Crystal record: Ba2SrIn (P4mm)

Ba2SrIn was derived from Ba2SrZn (P4mm) by replacing Zn by In.

The DFT code relaxed the cell in PBEsol, with the DFT code's soft PAW datasets, plane waves to 420 eV, Gaussian smearing of 0.1 eV. A copy was also relaxed with the hybrid HSE06.

Computing times, on virtual CPUs of a shared AMD EPYC server
Method | k-points | One run
PBEsol | 9×9×4 | 29 s on 1 CPU
r2SCAN | 9×9×4 | 68 s on 1 CPU
HSE06 | 7×7×3 | 1.7 min on 2 CPUs
HSEsol+SOC | 7×7×3 | 2.1 min on 16 CPUs
One run is the wall time to compute the 4-atom cell from scratch, at fixed geometry with those k-points, plus any analysis of its bands, orbitals and charges, which differs between methods.

The plasma energy is the unscreened one, from the bands' slopes on the Fermi surface, which was sampled on a fine grid of its own, and not on the k-mesh. It is not the plasmon's energy, which is shifted by transitions between bands. Among metals that have been measured, Drude fits to optical data mostly come within 10% of such values for simple and noble metals. They are up to about 40% lower for transition metals and their compounds, and lower still for strongly correlated ones. The mean over directions is a root mean square, and can be far from the value in any one direction: here the values in the basal plane and along c differ by a factor of up to 1.7. The resistivity is only the part that phonons cause in a perfect, ordered crystal, by the Boltzmann equation with harmonic phonons and no thermal expansion. In tests, half of 74 compounds measured 1.1 to 2 times r2SCAN's value, or 1.2 to 2.1 times PBEsol's, in part from their defects. A quarter measured more, carbides often several times as much, and a few about a third less than was computed. The mean over directions is the inverse of the mean conductivity, and is near a polycrystal's value. HSE06 tends to make a metal's bands too wide and its moments too large, so a GGA is often nearer to measurement.

data_Ba2SrIn
_symmetry_space_group_name_H-M 'P4mm'
_symmetry_Int_Tables_number 99
_cell_length_a 4.161
_cell_length_b 4.161
_cell_length_c 10.519
_cell_angle_alpha 90
_cell_angle_beta 90
_cell_angle_gamma 90
loop_
_atom_site_label
_atom_site_fract_x
_atom_site_fract_y
_atom_site_fract_z
In1 0.5 0.5 0.8111
Sr1 0 0 0.6422
Ba1 0 0 0.0055
Ba2 0.5 0.5 0.3362

Method | Formation energy (eV/atom) | Volume per atom (Å³) | Resistivity from phonons at 300 K (mean over directions), in μΩ cm | Drude plasma energy (mean over directions), in eV
PBEsol | −0.221 | 45.54 | 83.9 | 2.66
HSE06 | −0.231 | 50.40 | n/a | n/a

It has no band gap in PBEsol. It has none in HSE06 or HSEsol+SOC either.

At 0 K, PBEsol finds no imaginary vibration in a supercell of 72 atoms.